Relaxed structures: TiO2

Shear strain was applied to TiO2 between [100] and [001]. The strain is the decrease of the right angle between them, in hundredths of a radian. Only the atoms relaxed in the strained cells.

TiO2 (P42/mnm), +1.5% shear strain between [100] and [001], relaxed in PBEsol (VASP):
{"group": "P2_1/c", "cell": {"a": 2.943, "b": 4.594, "c": 5.419, "beta": 122.03}, "sites": [["O", "4e", 0.193, 0.1959, 0.1954], ["Ti", "2b", 0.5, 0, 0]]}

TiO2 (P42/mnm), +3% shear strain between [100] and [001], relaxed in PBEsol (VASP):
{"group": "P2_1/c", "cell": {"a": 2.943, "b": 4.594, "c": 5.382, "beta": 121.42}, "sites": [["O", "4e", 0.1911, 0.1954, 0.1959], ["Ti", "2b", 0.5, 0, 0]]}

TiO2 (P42/mnm), +4.5% shear strain between [100] and [001], relaxed in PBEsol (VASP):
{"group": "P2_1/c", "cell": {"a": 2.943, "b": 4.594, "c": 5.345, "beta": 120.8}, "sites": [["O", "4e", 0.1896, 0.1947, 0.1968], ["Ti", "2b", 0.5, 0, 0]]}
